Relaxed structures: In2AlSb2As

Films of In2AlSb2As with (11-20) faces were cut to different thicknesses. Each has the bulk's composition, and bare surfaces. Indices refer to the conventional cell of the ordered crystal (P3m1). The in-plane lattice was held at the bulk's, and all atoms relaxed.

The (11-20) surface of In2AlSb2As (P3m1), 4.4 Å film, relaxed in PBEsol (VASP):
12
Lattice="10.849 0 0 0 7.6683 0 0 0 15.2134" pbc="T T F"
Sb 2.509 4.033 6.052
Sb 9.891 1.471 6.243
As 6.161 6.596 6.316
In 7.328 1.043 7.346
Al 0.181 3.647 7.286
In 3.764 6.214 7.315
In 3.764 2.38 7.898
In 7.328 4.877 7.868
Al 0.181 7.481 7.927
As 6.161 2.762 8.898
Sb 9.891 5.305 8.97
Sb 2.509 0.199 9.162

The (11-20) surface of In2AlSb2As (P3m1), 6.6 Å film, relaxed in PBEsol (VASP):
18
Lattice="10.849 0 0 0 7.6683 0 0 0 17.4268" pbc="T T F"
Sb 2.679 3.731 6.102
Sb 10.012 1.282 6.277
As 6.363 6.38 6.327
In 3.806 6.183 6.86
In 7.287 1.083 6.989
Al 0.184 3.631 7.005
Sb 2.501 0.181 8.713
Al 10.657 0.299 8.713
In 3.466 2.84 8.713
As 6.152 2.768 8.713
In 7.018 5.333 8.713
Sb 9.896 5.345 8.713
In 7.287 1.083 10.438
Al 0.184 3.631 10.422
In 3.806 6.183 10.567
Sb 10.012 1.282 11.15
As 6.363 6.38 11.1
Sb 2.679 3.731 11.325

The (11-20) surface of In2AlSb2As (P3m1), 8.9 Å film, relaxed in PBEsol (VASP):
24
Lattice="10.849 0 0 0 7.6683 0 0 0 19.6402" pbc="T T F"
Sb 2.646 3.772 5.997
Sb 10.021 1.275 6.269
As 6.363 6.389 6.336
In 3.834 6.121 6.968
Al 0.226 3.577 7.099
In 7.358 1.018 7.164
In 3.565 2.711 8.464
Al 10.75 0.17 8.596
In 7.066 5.231 8.612
Sb 2.567 0.111 8.808
As 6.204 2.699 8.808
Sb 9.918 5.267 8.8
Sb 9.918 1.433 10.841
Sb 2.567 3.945 10.832
As 6.204 6.533 10.832
In 7.066 1.397 11.028
Al 10.75 4.004 11.044
In 3.565 6.545 11.176
In 7.358 4.852 12.476
Al 0.226 7.412 12.541
In 3.834 2.287 12.672
As 6.363 2.555 13.304
Sb 10.021 5.109 13.371
Sb 2.646 7.607 13.643
